Crystal record: PtGe3S4 (Pmmm)

PtGe3S4 was modelled from SnGe3Te4 (Pmmm; itself made from GeTe by substitution) by replacing Te by S, then replacing Sn by Pt.

Method
VASP relaxed the cell in PBEsol, with PBE PAW potentials (S, Ge_d, Pt), a 500 eV cutoff, Gaussian smearing of 0.1 eV. A copy was also relaxed with the machine-learned potential MACE-MPA-0.

Computing times, on virtual CPUs of a shared Intel Xeon server
Method | k-points | One run
PBEsol (VASP) | 9×7×5 | 3 min on 1 CPU
MS2 (VASP) | 9×7×5 | 9 min on 2 CPUs
MACE-MPA-0 | n/a | under 1 s on 1 CPU
One run is the wall time to compute the 8-atom cell from scratch, at fixed geometry with those k-points, plus any analysis of its bands, orbitals and charges, which differs between methods.

A machine-learned potential finds that this structure, once disturbed, distorts and gains at least 40 meV per atom. The formation energy's elemental references include the S8 molecule. The density of states is a broadened average over interpolated bands, and can be 20% or more from the value at the Fermi level itself.

Structure
data_PtGe3S4
_symmetry_space_group_name_H-M 'Pmmm'
_symmetry_Int_Tables_number 47
_cell_length_a 3.698
_cell_length_b 5.222
_cell_length_c 7.293
_cell_angle_alpha 90
_cell_angle_beta 90
_cell_angle_gamma 90
loop_
_atom_site_label
_atom_site_fract_x
_atom_site_fract_y
_atom_site_fract_z
Ge1 0 0 0
Ge2 0.5 0.5 0.2528
Pt1 0 0 0.5
S1 0 0.5 0.5
S2 0.5 0 0.2726
S3 0 0.5 0

Stability
At 0 K, MACE-MPA-0 finds it unstable, with imaginary vibration at the zone centre (down to 124i cm⁻¹).

Properties
Property | Method and value
Formation energy (eV/atom) | PBEsol gives −0.200, MACE-MPA-0 gives −0.106
Volume per atom (Å³) | PBEsol gives 17.61, MACE-MPA-0 gives 19.12
Density of states at E_F (states/eV per atom) | PBEsol gives 0.35

It has no band gap in PBEsol, and the states at the Fermi level are mainly Pt d and S p.